Computed properties of Sc3CoNiPt (I4/mmm)

This crystal was modelled from Sc3CoPd2 (P4/mmm) by replacing Pd by Ni, then replacing 50% of the Ni by Pt in an ordered pattern.

How was it computed?
The geometry is from PBEsol (420 eV cutoff) under symmetry constraints. Values from the hybrid HSE06 and the machine-learned potential PET-OMat-S follow a separate relaxation.

Computing times, on virtual CPUs of a shared AMD EPYC server
Method | k-points | One run
PBEsol | 7×7×7 | 1.7 min on 1 CPU
r2SCAN | 7×7×7 | 52 s on 2 CPUs
HSE06 | 7×7×7 | 1.7 min on 16 CPUs
HISS | 7×7×7 | 4.2 min on 16 CPUs
PET-OMat-S | n/a | under 1 s on 1 CPU
PBEsol+DMFT (w2dynamics) | 8×8×8 | not given
One run is the wall time to compute the 12-atom cell from scratch, at fixed geometry with those k-points, plus any analysis of its bands, orbitals and charges, which differs between methods. DMFT's k-points and times are for primitive cells, which can have fewer atoms, and one run covers its bands and all the iterations of its loop.

PBEsol: This metal's shear constants change too much with the k-mesh or smearing to give. HSE06 tends to make a metal's bands too wide and its moments too large, so a GGA is often nearer to measurement. The density of states is a broadened average over interpolated bands, and can be 20% or more from the value at the Fermi level itself. Bulk Sc3CoNiPt was computed with parallel spins. At its relaxed geometry under PBEsol, one antiparallel start ends within 15 meV per magnetic atom, so the true order is left open.

Where are the atoms?
The crystal is tetragonal, I4/mmm (No. 139), with a = 4.467 Å, c = 18.985 Å. Its sites are Sc 4d (0, 1/2, 1/4), 8g (0, 1/2, 0.0795); Co 2b (0, 0, 1/2), 2a (0, 0, 0); Pt 4e (0, 0, 0.3336); Ni 4e (0, 0, 0.1645).

What does the calculation predict?
Formation energy (eV/atom): PBEsol gives −0.699, PET-OMat-S gives −0.701
Spin moment per atom (μB): PBEsol gives 0.07, HSE06 gives 0.20
Volume per atom (Å³): PBEsol gives 15.79, PET-OMat-S gives 16.45
Bulk modulus (GPa): PBEsol gives 133, PET-OMat-S gives 116
Density of states within 0.4 eV of E_F (states/eV per atom): PBEsol gives 0.63, HSE06 gives 0.39

It has no band gap in PBEsol. It has none in HSE06 or HISS either. Dynamical mean-field theory (PBEsol+DMFT in w2dynamics; U = 7.3 eV and J = 0.88 eV on Co d; U = 8.5 eV and J = 0.93 eV on Ni d) describes the paramagnet at 600 K. Such results depend on U and J. The paramagnet is a Fermi liquid. It has a mass enhancement of 1.3 and no large unscreened d moment.

What is known of its stability?
At 0 K, PBEsol finds no imaginary vibration at the zone centre. Its PBEsol energy of mixing from Sc3CoNi2 and Sc3CoPt2 in the P4/mmm structure is −11 meV/atom.